Relaxed structures: Cs3Bi2Cl9

Films of Cs3Bi2Cl9 were cut with (0001) or (10-11) faces. Each has the bulk's composition, and bare surfaces. The in-plane lattice was held at the bulk's, and all atoms relaxed.

The (0001) surface of Cs3Bi2Cl9 (P321), 9.4 Å film, relaxed in PBEsol:
14
Lattice="7.6157 0 0 -3.8079 6.5954 0 0 0 19.5039" pbc="T T F"
Cl 1.961 0.958 6.646
Cl 5.805 1.219 6.646
Cl 3.657 4.418 6.646
Cs 0 4.397 6.855
Bi 3.808 2.198 7.941
Cs 0 0 9.752
Cl 3.977 0 9.752
Cl 1.82 3.152 9.752
Cl -1.988 3.444 9.752
Bi 0 4.397 11.563
Cs 3.808 2.198 12.649
Cl -0.151 2.178 12.858
Cl 1.997 5.376 12.858
Cl -1.847 5.637 12.858

The (10-11) surface of Cs3Bi2Cl9 (P321), 10.8 Å film, relaxed in PBEsol:
28
Lattice="7.6157 0 0 -3.8079 11.4946 0 0 0 23.5586" pbc="T T F"
Cl 5.106 1.691 6.79
Cl 3.673 10.214 7.296
Cs 0.142 10.107 7.706
Bi -0.227 1.176 8.049
Cl -1.737 7.254 8.191
Cl 2.091 7.006 8.389
Cl -0.141 3.774 9.113
Cs 3.817 3.817 9.262
Cl 1.925 0.732 9.604
Bi 0.051 6.462 9.869
Cl 5.988 0.57 10.035
Cs 4.062 9.065 10.813
Cl 0.178 8.83 10.969
Cl 5.534 5.925 11.652
Cl 1.726 5.429 11.907
Cl 3.986 2.523 12.589
Cs 0.254 2.289 12.745
Cl 2.18 10.783 13.523
Bi 3.859 4.892 13.689
Cl -1.883 10.621 13.955
Cs 0.009 7.536 14.296
Cl 3.667 7.58 14.446
Cl 5.899 4.347 15.169
Cl 2.071 4.099 15.368
Bi 3.581 10.178 15.509
Cs 3.95 1.246 15.852
Cl -0.135 1.139 16.263
Cl 1.298 9.663 16.768
